Relaxed structures: Zr6RuO

In Zr6RuO, every O atom was replaced by C, S or Se. Each began in the structure of Zr6RuO, and the atoms and the lattice relaxed within its symmetry.

Zr6RuO (P-1), relaxed in r2SCAN:
{"group": "P-1", "cell": {"a": 5.057, "b": 5.728, "c": 5.845, "alpha": 82.19, "beta": 66.27, "gamma": 89.64}, "sites": [["O", "1h", 0.5, 0.5, 0.5], ["Ru", "1a", 0, 0, 0], ["Zr", "2i", 0.0981, 0.6331, 0.762], ["Zr", "2i", 0.2614, 0.1708, 0.487], ["Zr", "2i", 0.4273, 0.7181, 0.1507]]}

Zr6RuO (P-1), relaxed in PBEsol:
{"group": "P-1", "cell": {"a": 5.009, "b": 5.656, "c": 5.766, "alpha": 81.89, "beta": 66.62, "gamma": 89.68}, "sites": [["O", "1h", 0.5, 0.5, 0.5], ["Ru", "1a", 0, 0, 0], ["Zr", "2i", 0.0972, 0.6306, 0.7609], ["Zr", "2i", 0.265, 0.1697, 0.4838], ["Zr", "2i", 0.4272, 0.7201, 0.1496]]}

Zr6RuO (P-1), relaxed in HSE06:
{"group": "P-1", "cell": {"a": 5.042, "b": 5.717, "c": 5.839, "alpha": 97.49, "beta": 113.85, "gamma": 90.07}, "sites": [["O", "1h", 0.5, 0.5, 0.5], ["Ru", "1a", 0, 0, 0], ["Zr", "2i", 0.1001, 0.634, 0.2375], ["Zr", "2i", 0.2576, 0.171, 0.5108], ["Zr", "2i", 0.4297, 0.7166, 0.849]]}

Zr6RuC (P-1), relaxed in PBEsol:
{"group": "P-1", "cell": {"a": 5.057, "b": 5.739, "c": 5.79, "alpha": 97.64, "beta": 113.01, "gamma": 91.4}, "sites": [["C", "1h", 0.5, 0.5, 0.5], ["Ru", "1a", 0, 0, 0], ["Zr", "2i", 0.1069, 0.636, 0.2361], ["Zr", "2i", 0.2572, 0.1714, 0.5095], ["Zr", "2i", 0.4389, 0.7154, 0.8402]]}

Zr6RuC (P-1), relaxed in HSE06:
{"group": "P-1", "cell": {"a": 5.136, "b": 5.788, "c": 5.85, "alpha": 97.0, "beta": 113.5, "gamma": 91.79}, "sites": [["C", "1h", 0.5, 0.5, 0.5], ["Ru", "1a", 0, 0, 0], ["Zr", "2i", 0.116, 0.6401, 0.2337], ["Zr", "2i", 0.2523, 0.1731, 0.5068], ["Zr", "2i", 0.4406, 0.7139, 0.8351]]}

Zr6RuS (P-1), relaxed in PBEsol:
{"group": "P-1", "cell": {"a": 5.202, "b": 5.834, "c": 5.85, "alpha": 81.83, "beta": 88.43, "gamma": 67.58}, "sites": [["Ru", "1a", 0, 0, 0], ["S", "1h", 0.5, 0.5, 0.5], ["Zr", "2i", 0.0648, 0.7761, 0.6382], ["Zr", "2i", 0.2538, 0.4939, 0.1467], ["Zr", "2i", 0.4125, 0.1335, 0.7304]]}

Zr6RuS (P-1), relaxed in HSE06:
{"group": "P-1", "cell": {"a": 5.237, "b": 5.907, "c": 5.927, "alpha": 82.24, "beta": 66.95, "gamma": 88.8}, "sites": [["Ru", "1a", 0, 0, 0], ["S", "1h", 0.5, 0.5, 0.5], ["Zr", "2i", 0.0689, 0.6418, 0.7791], ["Zr", "2i", 0.2452, 0.1505, 0.498], ["Zr", "2i", 0.4117, 0.7242, 0.139]]}

Zr6RuSe (P-1), relaxed in PBEsol:
{"group": "P-1", "cell": {"a": 5.279, "b": 5.758, "c": 6.008, "alpha": 83.19, "beta": 88.25, "gamma": 68.31}, "sites": [["Ru", "1a", 0, 0, 0], ["Se", "1h", 0.5, 0.5, 0.5], ["Zr", "2i", 0.0486, 0.7809, 0.6428], ["Zr", "2i", 0.2483, 0.5018, 0.1344], ["Zr", "2i", 0.4023, 0.1226, 0.741]]}

Zr6RuSe (P-1), relaxed in HSE06:
{"group": "P-1", "cell": {"a": 5.343, "b": 5.961, "c": 5.973, "alpha": 82.17, "beta": 87.52, "gamma": 66.89}, "sites": [["Ru", "1a", 0, 0, 0], ["Se", "1h", 0.5, 0.5, 0.5], ["Zr", "2i", 0.0523, 0.785, 0.6448], ["Zr", "2i", 0.2406, 0.5027, 0.1407], ["Zr", "2i", 0.3985, 0.1296, 0.7306]]}

Zr6RuC (P-1), held on the lattice of Zr6RuO, relaxed in r2SCAN:
{"group": "P-1", "cell": {"a": 5.057, "b": 5.728, "c": 5.844, "alpha": 82.2, "beta": 66.28, "gamma": 89.63}, "sites": [["C", "1h", 0.5, 0.5, 0.5], ["Ru", "1a", 0, 0, 0], ["Zr", "2i", 0.1042, 0.6379, 0.7664], ["Zr", "2i", 0.2586, 0.1736, 0.4907], ["Zr", "2i", 0.4314, 0.7168, 0.1624]]}

Zr6RuC (P-1), held on the lattice of Zr6RuO, relaxed in PBEsol:
{"group": "P-1", "cell": {"a": 5.009, "b": 5.656, "c": 5.766, "alpha": 81.89, "beta": 66.62, "gamma": 89.68}, "sites": [["C", "1h", 0.5, 0.5, 0.5], ["Ru", "1a", 0, 0, 0], ["Zr", "2i", 0.0988, 0.6339, 0.7644], ["Zr", "2i", 0.2613, 0.1713, 0.4896], ["Zr", "2i", 0.4317, 0.7177, 0.1596]]}

Zr6RuC (P-1), held on the lattice of Zr6RuO, relaxed in HSE06:
{"group": "P-1", "cell": {"a": 5.042, "b": 5.716, "c": 5.839, "alpha": 97.48, "beta": 113.87, "gamma": 90.06}, "sites": [["C", "1h", 0.5, 0.5, 0.5], ["Ru", "1a", 0, 0, 0], ["Zr", "2i", 0.1083, 0.6395, 0.2328], ["Zr", "2i", 0.2569, 0.1736, 0.5083], ["Zr", "2i", 0.4327, 0.7155, 0.8354]]}
